Relaxed structures: WMo3S2Se6

One point defect at a time was put into WMo3S2Se6: Se vacancy (site 5 of 6); Mo vacancy (site 1 of 3); Mo vacancy (site 3 of 3). The perfect cell has 24 atoms. Its lattice was held, and the atoms relaxed.

WMo3S2Se6 (Cm), relaxed in r2SCAN+D3(BJ):
{"group": "Cm", "cell": {"a": 26.407, "b": 3.266, "c": 5.656, "beta": 101.95}, "sites": [["Mo", "2a", 0.127, 0, 0.4585], ["Mo", "2a", 0.3729, 0.5, 0.5402], ["Mo", "2a", 0.3731, 0, 0.0471], ["S", "2a", 0.1855, 0, 0.8473], ["S", "2a", 0.3146, 0.5, 0.1534], ["Se", "2a", 0.0615, 0, 0.7266], ["Se", "2a", 0.0627, 0.5, 0.2268], ["Se", "2a", 0.1917, 0.5, 0.3513], ["Se", "2a", 0.3085, 0, 0.6488], ["Se", "2a", 0.4371, 0, 0.7727], ["Se", "2a", 0.4385, 0.5, 0.2733], ["W", "2a", 0.127, 0.5, 0.9539]]}

A neutral Se vacancy (site 5 of 6) in WMo3S2Se6 (Cm), 24-atom cell, relaxed in r2SCAN+D3(BJ):
23
Lattice="1.1952 -3.2659 -5.5279 1.1952 3.2659 -5.5279 12.0481 -1.633 5.4013" pbc="T T T"
Se 3.579 0.028 -8.869
Mo 4.823 -0.037 -6.688
Se 3.009 -1.633 -6.107
Se 3.024 1.633 -6.138
Se 9.371 -0.006 -5.777
Mo 10.808 -1.633 -4.487
Mo 4.232 -1.633 -3.936
Mo 4.222 1.633 -3.904
Se 2.384 -0.027 -3.341
S 8.93 -1.633 -2.974
S 8.93 1.632 -2.971
S 5.496 -3.277 -2.687
S 5.496 0.012 -2.687
Se 12.063 -1.634 -2.296
W 10.21 -3.266 -1.749
W 10.21 -0.001 -1.749
Mo 3.628 0.038 -1.16
Se 8.176 0.005 -0.249
Se 5.049 -1.633 0.129
Se 11.436 -3.265 0.453
Se 11.436 -0.002 0.453
Mo 9.607 -1.633 1.039
Se 10.866 -1.633 3.229

A neutral Se vacancy (site 5 of 6) in WMo3S2Se6 (Cm), 24-atom cell, relaxed in PBE+D3(BJ):
23
Lattice="1.1883 -3.2449 -5.4913 1.1883 3.2449 -5.4913 11.7783 -1.6225 5.3221" pbc="T T T"
Se 3.481 0.029 -8.827
Mo 4.741 -0.041 -6.652
Se 2.902 -1.622 -6.085
Se 2.928 1.623 -6.114
Se 9.148 -0.007 -5.774
Mo 10.605 -1.623 -4.488
Mo 4.155 -1.622 -3.925
Mo 4.145 1.623 -3.887
Se 2.293 -0.028 -3.335
S 8.712 -1.623 -2.994
S 8.713 1.622 -2.991
S 5.431 -3.254 -2.676
S 5.431 0.01 -2.676
Se 11.881 -1.623 -2.307
W 10.008 -3.245 -1.77
W 10.008 -0.001 -1.77
Mo 3.553 0.042 -1.161
Se 7.96 0.006 -0.283
Se 4.987 -1.622 0.122
Se 11.256 -3.244 0.427
Se 11.257 -0.002 0.428
Mo 9.41 -1.623 1
Se 10.69 -1.623 3.18

A neutral Mo vacancy (site 1 of 3) in WMo3S2Se6 (Cm), 24-atom cell, relaxed in r2SCAN+D3(BJ):
23
Lattice="1.1952 -3.2659 -5.5279 1.1952 3.2659 -5.5279 12.0481 -1.633 5.4013" pbc="T T T"
Se 3.846 0.36 -9.029
S 6.845 -0.197 -8.06
Mo 4.885 -0.021 -6.783
Se 2.999 -1.688 -6.465
Se 3.072 1.555 -6.047
Se 9.375 -0.002 -5.775
Se 6.132 -1.736 -5.341
Mo 10.806 -1.633 -4.489
Mo 4.249 1.722 -3.783
Se 2.157 0.39 -3.1
S 8.93 -1.636 -2.974
S 8.93 1.63 -2.969
S 5.256 -0.214 -2.826
Se 12.066 -1.633 -2.301
W 10.21 -3.265 -1.749
W 10.206 -0.007 -1.75
Mo 3.731 -0.056 -1.15
Se 8.168 0.003 -0.256
Se 5.065 -1.737 0.185
Se 11.438 -3.261 0.454
Se 11.435 0.003 0.45
Mo 9.607 -1.63 1.038
Se 10.853 -1.642 3.233

A neutral Mo vacancy (site 1 of 3) in WMo3S2Se6 (Cm), 24-atom cell, relaxed in PBE+D3(BJ):
23
Lattice="1.1883 -3.2449 -5.4913 1.1883 3.2449 -5.4913 11.7783 -1.6225 5.3221" pbc="T T T"
Se 3.719 0.343 -8.963
S 6.752 -0.207 -8.017
Mo 4.782 -0.014 -6.716
Se 2.936 -1.665 -6.311
Se 2.962 1.571 -6.03
Se 9.152 0.003 -5.777
Se 6.068 -1.725 -5.322
Mo 10.601 -1.617 -4.496
Mo 4.179 1.679 -3.771
Se 2.065 0.381 -3.127
S 8.712 -1.622 -3.001
S 8.711 1.626 -2.994
S 5.194 -0.265 -2.858
Se 11.886 -1.618 -2.318
W 10.007 -3.238 -1.775
W 10.001 -0.003 -1.777
Mo 3.649 -0.068 -1.177
Se 7.948 0.01 -0.297
Se 5.013 -1.715 0.171
Se 11.257 -3.232 0.424
Se 11.254 0.011 0.418
Mo 9.407 -1.612 0.995
Se 10.673 -1.627 3.181

A neutral Mo vacancy (site 3 of 3) in WMo3S2Se6 (Cm), 24-atom cell, relaxed in r2SCAN+D3(BJ):
23
Lattice="1.1952 -3.2659 -5.5279 1.1952 3.2659 -5.5279 12.0481 -1.633 5.4013" pbc="T T T"
Se 3.525 0.001 -8.851
Mo 4.789 -0.002 -6.668
Se 2.975 -1.645 -6.077
Se 2.971 1.641 -6.077
Se 6.223 -1.634 -5.373
Mo 4.182 -1.636 -3.871
Mo 4.173 1.633 -3.867
S 9.377 -1.632 -3.279
Se 2.327 -0.004 -3.329
S 9.011 1.631 -2.997
S 5.458 -3.269 -2.652
S 5.463 0 -2.659
Se 12.252 -1.635 -1.87
W 10.236 -3.184 -1.804
W 10.239 -0.086 -1.797
Mo 3.604 -0.001 -1.145
Se 8.156 -3.012 -0.482
Se 8.15 -0.257 -0.486
Se 5.009 -1.636 0.164
Se 11.29 -3.381 0.514
Se 11.272 0.144 0.526
Mo 9.682 -1.63 1.008
Se 10.869 -1.634 3.24

A neutral Mo vacancy (site 3 of 3) in WMo3S2Se6 (Cm), 24-atom cell, relaxed in PBE+D3(BJ):
23
Lattice="1.1883 -3.2449 -5.4913 1.1883 3.2449 -5.4913 11.7783 -1.6225 5.3221" pbc="T T T"
Se 3.427 0 -8.804
Mo 4.71 -0.004 -6.629
Se 2.881 -1.638 -6.049
Se 2.875 1.63 -6.049
Se 6.16 -1.626 -5.337
Mo 4.108 -1.627 -3.851
Mo 4.097 1.621 -3.848
S 9.144 -1.625 -3.31
Se 2.234 -0.006 -3.322
S 8.776 1.612 -3.039
S 5.397 -3.25 -2.636
S 5.402 -0.001 -2.645
Se 12.033 -1.633 -1.915
W 10.016 -3.191 -1.842
W 10.028 -0.07 -1.819
Mo 3.534 -0.004 -1.146
Se 7.955 -3.048 -0.479
Se 7.939 -0.213 -0.499
Se 4.951 -1.627 0.164
Se 11.14 -3.345 0.463
Se 11.084 0.193 0.508
Mo 9.469 -1.614 0.972
Se 10.691 -1.625 3.172
